Relaxed structures: Sr2Zn7Al

In Sr2Zn7Al, every Sr atom was replaced by Na, Ca, Ba or Eu. Each began in the structure of Sr2Zn7Al, and the atoms and the lattice relaxed within its symmetry.

Sr2Zn7Al (P-4m2), relaxed in LDA (GPAW) (doubtful: the k-mesh, or the interpolation on it, may be too coarse):
{"group": "P-4m2", "cell": {"a": 4.227, "c": 10.458}, "sites": [["Al", "1d", 0, 0, 0.5], ["Sr", "2g", 0, 0.5, 0.2462], ["Zn", "1a", 0, 0, 0], ["Zn", "1b", 0.5, 0.5, 0], ["Zn", "1c", 0.5, 0.5, 0.5], ["Zn", "2g", 0, 0.5, 0.6349], ["Zn", "2g", 0, 0.5, 0.8731]]}

Sr2Zn7Al (P-4m2), relaxed in HSE06 (our DFT code) (doubtful: the k-mesh, or the interpolation on it, may be too coarse):
{"group": "P-4m2", "cell": {"a": 4.403, "c": 10.84}, "sites": [["Al", "1d", 0, 0, 0.5], ["Sr", "2g", 0, 0.5, 0.2489], ["Zn", "1a", 0, 0, 0], ["Zn", "1b", 0.5, 0.5, 0], ["Zn", "1c", 0.5, 0.5, 0.5], ["Zn", "2g", 0, 0.5, 0.6326], ["Zn", "2g", 0, 0.5, 0.8722]]}

Na2Zn7Al (P-4m2), relaxed in HSE06 (our DFT code) (doubtful: the k-mesh, or the interpolation on it, may be too coarse):
{"group": "P-4m2", "cell": {"a": 3.969, "c": 12.196}, "sites": [["Al", "1d", 0, 0, 0.5], ["Na", "2g", 0, 0.5, 0.2507], ["Zn", "1a", 0, 0, 0], ["Zn", "1b", 0.5, 0.5, 0], ["Zn", "1c", 0.5, 0.5, 0.5], ["Zn", "2g", 0, 0.5, 0.6469], ["Zn", "2g", 0, 0.5, 0.8536]]}

Ca2Zn7Al (P-4m2), relaxed in HSE06 (our DFT code) (doubtful: the k-mesh, or the interpolation on it, may be too coarse):
{"group": "P-4m2", "cell": {"a": 4.119, "c": 11.477}, "sites": [["Al", "1d", 0, 0, 0.5], ["Ca", "2g", 0, 0.5, 0.2496], ["Zn", "1a", 0, 0, 0], ["Zn", "1b", 0.5, 0.5, 0], ["Zn", "1c", 0.5, 0.5, 0.5], ["Zn", "2g", 0, 0.5, 0.6406], ["Zn", "2g", 0, 0.5, 0.8613]]}

Ba2Zn7Al (P-4m2), relaxed in LDA (GPAW) (doubtful: the k-mesh, or the interpolation on it, may be too coarse):
{"group": "P-4m2", "cell": {"a": 4.37, "c": 10.619}, "sites": [["Al", "1d", 0, 0, 0.5], ["Ba", "2g", 0, 0.5, 0.2452], ["Zn", "1a", 0, 0, 0], ["Zn", "1b", 0.5, 0.5, 0], ["Zn", "1c", 0.5, 0.5, 0.5], ["Zn", "2g", 0, 0.5, 0.6287], ["Zn", "2g", 0, 0.5, 0.8791]]}

Ca2Zn7Al (P-4m2), held on the lattice of Sr2Zn7Al, relaxed in PBEsol (our DFT code) (doubtful: the k-mesh, or the interpolation on it, may be too coarse):
{"group": "P-4m2", "cell": {"a": 4.292, "c": 10.644}, "sites": [["Al", "1d", 0, 0, 0.5], ["Ca", "2g", 0, 0.5, 0.2466], ["Zn", "1a", 0, 0, 0], ["Zn", "1b", 0.5, 0.5, 0], ["Zn", "1c", 0.5, 0.5, 0.5], ["Zn", "2g", 0, 0.5, 0.6372], ["Zn", "2g", 0, 0.5, 0.8709]]}

Ca2Zn7Al (P-4m2), held on the lattice of Sr2Zn7Al, relaxed in HSE06 (our DFT code) (doubtful: the k-mesh, or the interpolation on it, may be too coarse):
{"group": "P-4m2", "cell": {"a": 4.403, "c": 10.837}, "sites": [["Al", "1d", 0, 0, 0.5], ["Ca", "2g", 0, 0.5, 0.2485], ["Zn", "1a", 0, 0, 0], ["Zn", "1b", 0.5, 0.5, 0], ["Zn", "1c", 0.5, 0.5, 0.5], ["Zn", "2g", 0, 0.5, 0.6358], ["Zn", "2g", 0, 0.5, 0.8707]]}
